Relaxed structures: SnS2

Biaxial strain was applied to SnS2 in the (0001) plane. Positive strain is tensile. The atoms and the rest of the lattice relaxed, so that the only stress is the imposed one.

SnS2 (P-3m1), -1% biaxial strain in the (0001) plane, relaxed in PBE+rVV10L (VASP):
{"group": "P-3m1", "cell": {"a": 3.648, "c": 6.083}, "sites": [["S", "2d", "1/3", "2/3", 0.2458], ["Sn", "1a", 0, 0, 0]]}

SnS2 (P-3m1), -2% biaxial strain in the (0001) plane, relaxed in PBE+D3(BJ) (Quantum ESPRESSO):
{"group": "P-3m1", "cell": {"a": 3.594, "c": 5.886}, "sites": [["S", "2d", "1/3", "2/3", 0.2555], ["Sn", "1a", 0, 0, 0]]}

SnS2 (P-3m1), -2% biaxial strain in the (0001) plane, relaxed in PBE+rVV10L (VASP):
{"group": "P-3m1", "cell": {"a": 3.611, "c": 6.13}, "sites": [["S", "2d", "1/3", "2/3", 0.246], ["Sn", "1a", 0, 0, 0]]}

SnS2 (P-3m1), -2% biaxial strain in the (0001) plane, relaxed in r2SCAN+D3(BJ) (VASP):
{"group": "P-3m1", "cell": {"a": 3.581, "c": 6.04}, "sites": [["S", "2d", "1/3", "2/3", 0.2463], ["Sn", "1a", 0, 0, 0]]}

SnS2 (P-3m1), -3% biaxial strain in the (0001) plane, relaxed in PBE+D3(BJ) (Quantum ESPRESSO):
{"group": "P-3m1", "cell": {"a": 3.558, "c": 5.93}, "sites": [["S", "2d", "1/3", "2/3", 0.2558], ["Sn", "1a", 0, 0, 0]]}

SnS2 (P-3m1), -3% biaxial strain in the (0001) plane, relaxed in PBE+rVV10L (VASP):
{"group": "P-3m1", "cell": {"a": 3.574, "c": 6.175}, "sites": [["S", "2d", "1/3", "2/3", 0.2462], ["Sn", "1a", 0, 0, 0]]}

SnS2 (P-3m1), -3% biaxial strain in the (0001) plane, other dimensions held, relaxed in PBE+D3(BJ) (Quantum ESPRESSO) (doubtful):
{"group": "P-3m1", "cell": {"a": 3.558, "c": 5.781}, "sites": [["S", "2d", "1/3", "2/3", 0.2615], ["Sn", "1a", 0, 0, 0]]}

SnS2 (P-3m1), -3% biaxial strain in the (0001) plane, other dimensions held, relaxed in PBE+rVV10L (VASP):
{"group": "P-3m1", "cell": {"a": 3.574, "c": 6.032}, "sites": [["S", "2d", "1/3", "2/3", 0.2516], ["Sn", "1a", 0, 0, 0]]}

SnS2 (P-3m1), -3% biaxial strain in the (0001) plane, other dimensions held, relaxed in r2SCAN+D3(BJ) (VASP):
{"group": "P-3m1", "cell": {"a": 3.544, "c": 5.956}, "sites": [["S", "2d", "1/3", "2/3", 0.2514], ["Sn", "1a", 0, 0, 0]]}
